Relaxed structures: BaCaBi2Sb2

In BaCaBi2Sb2, every Ca atom was replaced by Mg, Sr or La. Each began in the structure of BaCaBi2Sb2, and the atoms and the lattice relaxed within its symmetry.

BaSrBi2Sb2 (Cm), held on the lattice of BaCaBi2Sb2, relaxed in PBE (VASP):
{"group": "Cm", "cell": {"a": 10.331, "b": 4.322, "c": 10.032, "beta": 106.71}, "sites": [["Ba", "2a", 0.002, 0, 0.9907], ["Bi", "2a", 0.1651, 0.5, 0.3037], ["Bi", "2a", 0.3476, 0, 0.2164], ["Sb", "2a", 0.1513, 0.5, 0.7727], ["Sb", "2a", 0.3358, 0, 0.7074], ["Sr", "2a", 0.4983, 0.5, 0.509]]}
